Crystal record: V2SbI (P-6m2)

V2SbI was derived from V2PI (P-6m2; itself made from VSe by substitution) by replacing P by Sb.

How was it computed?
The geometry is from PBEsol (our DFT code, 420 eV cutoff) under symmetry constraints. Single-point runs followed with the hybrid HSEsol (our DFT code). Values from the machine-learned potential MACE-MPA-0 follow a separate relaxation.

Computing times, on virtual CPUs of a shared Intel Xeon (Granite Rapids) server
Method | k-points | One run
PBEsol (our DFT code) | 12×12×7 | 2.7 min on 1 CPU
r2SCAN (our DFT code) | 12×12×7 | 2.5 min on 2 CPUs
HSEsol (our DFT code) | 7×7×4 | 2.5 min on 4 CPUs
MACE-MPA-0 | n/a | under 1 s on 1 CPU
One run is the wall time to compute the 4-atom cell from scratch, at fixed geometry with those k-points, plus any analysis of its bands, orbitals and charges, which differs between methods.

The formation energy's elemental references include the I2 molecule. Bulk V2SbI was computed with parallel spins. At its relaxed geometry under PBEsol, the lower of two antiparallel starts ends about 200 meV per magnetic atom lower, so the moment, gap and stability given are not the ground state's.

Where are the atoms?
data_V2SbI
_symmetry_space_group_name_H-M 'P-6m2'
_symmetry_Int_Tables_number 187
_cell_length_a 4.174
_cell_length_b 4.174
_cell_length_c 5.542
_cell_angle_alpha 90
_cell_angle_beta 90
_cell_angle_gamma 120
loop_
_atom_site_label
_atom_site_fract_x
_atom_site_fract_y
_atom_site_fract_z
Sb1 0.3333 0.6667 0
V1 0 0 0.2344
I1 0.6667 0.3333 0.5

What does the calculation predict?
Property | PBEsol | HSEsol | MACE-MPA-0
Formation energy (eV/atom) | 0.145 | n/a | 0.070
Spin moment per atom (μB) | 0.95 | 1.33 | n/a
Volume per atom (Å³) | 20.91 | n/a | 25.02
Bulk modulus (GPa) | n/a | n/a | 55

It has no band gap in PBEsol, and the states at the Fermi level are mainly V d. Local-orbital LDA in the program CP2K disagrees on the spin moment per atom, giving 0.00 μB.

What is known of its stability?
At 0 K, MACE-MPA-0 finds no imaginary vibration in a supercell of 32 atoms. In PBEsol it is unstable against its elements.